Relaxed structures: HfTiGe

Films of HfTiGe with (10-10) faces were cut to different thicknesses. Each has the bulk's composition, and bare surfaces. Indices refer to the conventional cell of the ordered crystal (P-62m). The in-plane lattice was held at the bulk's, and all atoms relaxed.

The (10-10) surface of HfTiGe (P-62m), 6.1 Å film, relaxed in r2SCAN:
9
Lattice="7.0469 0 0 0 3.6961 0 0 0 17.9152" pbc="T T F"
Hf 2.009 0 6.666
Ge 7.035 1.848 6.959
Ti 4.409 1.848 7.3
Ge 3.626 0 8.958
Hf 6.406 0 8.958
Ti 1.821 1.848 8.958
Ti 4.409 1.848 10.616
Ge 7.035 1.848 10.956
Hf 2.009 0 11.249

The (10-10) surface of HfTiGe (P-62m), 6.1 Å film, relaxed in PBEsol:
9
Lattice="7.0083 0 0 0 3.6552 0 0 0 17.9152" pbc="T T F"
Hf 2.027 0 6.676
Ge 6.996 1.828 6.96
Ti 4.393 1.828 7.32
Ge 3.586 0 8.958
Hf 6.341 0 8.958
Ti 1.788 1.828 8.958
Ti 4.393 1.828 10.596
Ge 6.996 1.828 10.955
Hf 2.027 0 11.239

The (10-10) surface of HfTiGe (P-62m), 12.1 Å film, relaxed in r2SCAN:
18
Lattice="7.0469 0 0 0 3.6961 0 0 0 23.9846" pbc="T T F"
Hf 1.966 0 6.671
Ge 7.01 1.848 6.952
Ti 4.405 1.848 7.314
Ge 3.586 0 8.901
Hf 6.398 0 8.934
Ti 1.792 1.848 8.956
Ti 4.416 1.848 10.483
Ge 0.016 1.848 10.98
Hf 2.122 0 11.413
Hf 5.646 0 12.572
Ge 3.539 1.848 13.005
Ti 0.893 1.848 13.501
Ti 5.316 1.848 15.028
Ge 0.062 0 15.083
Hf 2.874 0 15.051
Ti 0.881 1.848 16.67
Ge 3.487 1.848 17.033
Hf 5.49 0 17.314

The (10-10) surface of HfTiGe (P-62m), 12.1 Å film, relaxed in PBEsol:
18
Lattice="7.0083 0 0 0 3.6552 0 0 0 23.9846" pbc="T T F"
Hf 1.989 0 6.701
Ge 6.974 1.828 6.967
Ti 4.388 1.828 7.351
Ge 3.558 0 8.934
Hf 6.349 0 8.945
Ti 1.769 1.828 8.966
Ti 4.394 1.828 10.503
Ge 0.011 1.828 10.98
Hf 2.106 0 11.419
Hf 5.61 0 12.566
Ge 3.516 1.828 13.005
Ti 0.89 1.828 13.482
Hf 2.845 0 15.039
Ti 5.273 1.828 15.018
Ge 0.053 0 15.051
Ti 0.884 1.828 16.634
Ge 3.469 1.828 17.017
Hf 5.493 0 17.283

The (10-10) surface of HfTiGe (P-62m), 18.2 Å film, relaxed in r2SCAN:
27
Lattice="7.0469 0 0 0 3.6961 0 0 0 30.054" pbc="T T F"
Hf 1.96 0 6.653
Ge 7.005 1.848 6.934
Ti 4.4 1.848 7.303
Ge 3.582 0 8.888
Hf 6.397 0 8.919
Ti 1.789 1.848 8.935
Ti 4.412 1.848 10.465
Ge 0.015 1.848 10.969
Hf 2.118 0 11.393
Hf 5.628 0 12.551
Ge 3.53 1.848 12.998
Ti 0.889 1.848 13.5
Ge 0.006 0 15.027
Hf 2.861 0 15.027
Ti 5.294 1.848 15.027
Ti 0.889 1.848 16.554
Ge 3.53 1.848 17.056
Hf 5.628 0 17.503
Hf 2.118 0 18.661
Ge 0.015 1.848 19.085
Ti 4.412 1.848 19.589
Hf 6.397 0 21.135
Ti 1.789 1.848 21.119
Ge 3.582 0 21.166
Ti 4.4 1.848 22.751
Ge 7.005 1.848 23.12
Hf 1.96 0 23.401

The (10-10) surface of HfTiGe (P-62m), 18.2 Å film, relaxed in PBEsol:
27
Lattice="7.0083 0 0 0 3.6552 0 0 0 30.054" pbc="T T F"
Hf 1.982 0 6.703
Ge 6.969 1.828 6.97
Ti 4.384 1.828 7.358
Ge 3.555 0 8.937
Hf 6.349 0 8.95
Ti 1.767 1.828 8.965
Ti 4.392 1.828 10.5
Ge 0.012 1.828 10.988
Hf 2.103 0 11.414
Hf 5.596 0 12.565
Ge 3.508 1.828 13.01
Ti 0.886 1.828 13.5
Ge 0.004 0 15.027
Hf 2.842 0 15.027
Ti 5.253 1.828 15.027
Ti 0.886 1.828 16.554
Ge 3.508 1.828 17.044
Hf 5.596 0 17.489
Hf 2.103 0 18.639
Ge 0.012 1.828 19.066
Ti 4.392 1.828 19.554
Ge 3.555 0 21.117
Hf 6.349 0 21.104
Ti 1.767 1.828 21.089
Ti 4.384 1.828 22.696
Ge 6.969 1.828 23.084
Hf 1.982 0 23.351
